Relaxed structures: Cs2NaAuCl6

Biaxial strain was applied to Cs2NaAuCl6 in the (110) plane. Positive strain is tensile. Indices refer to the conventional cell of the ordered crystal (I4/mmm). The atoms and the rest of the lattice relaxed, so that the only stress is the imposed one.

Cs2NaAuCl6 (I4/mmm), -1.2% biaxial strain in the (110) plane, relaxed in PBE (GPAW):
{"group": "Fmmm", "cell": {"a": 10.342, "b": 10.514, "c": 11.774}, "sites": [["Au", "4a", 0, 0, 0], ["Cl", "8g", 0.2257, 0, 0], ["Cl", "8h", 0, 0.2225, 0], ["Cl", "8i", 0, 0, 0.2789], ["Cs", "8f", 0.25, 0.25, 0.25], ["Na", "4b", 0, 0, 0.5]]}

Cs2NaAuCl6 (I4/mmm), +1.2% biaxial strain in the (110) plane, relaxed in PBE (GPAW):
{"group": "Fmmm", "cell": {"a": 10.427, "b": 10.594, "c": 12.06}, "sites": [["Au", "4a", 0, 0, 0], ["Cl", "8g", 0.2238, 0, 0], ["Cl", "8h", 0, 0.2208, 0], ["Cl", "8i", 0, 0, 0.2828], ["Cs", "8f", 0.25, 0.25, 0.25], ["Na", "4b", 0, 0, 0.5]]}

Cs2NaAuCl6 (I4/mmm), +2.4% biaxial strain in the (110) plane, relaxed in PBE (GPAW):
{"group": "Fmmm", "cell": {"a": 10.391, "b": 10.719, "c": 12.203}, "sites": [["Au", "4a", 0, 0, 0], ["Cl", "8g", 0.2243, 0, 0], ["Cl", "8h", 0, 0.2183, 0], ["Cl", "8i", 0, 0, 0.2848], ["Cs", "8f", 0.25, 0.25, 0.25], ["Na", "4b", 0, 0, 0.5]]}

Cs2NaAuCl6 (I4/mmm), +2.4% biaxial strain in the (110) plane, other dimensions held, relaxed in PBE (GPAW):
{"group": "Fmmm", "cell": {"a": 10.468, "b": 10.719, "c": 12.203}, "sites": [["Au", "4a", 0, 0, 0], ["Cl", "8g", 0.2229, 0, 0], ["Cl", "8h", 0, 0.2183, 0], ["Cl", "8i", 0, 0, 0.2851], ["Cs", "8f", 0.25, 0.25, 0.25], ["Na", "4b", 0, 0, 0.5]]}
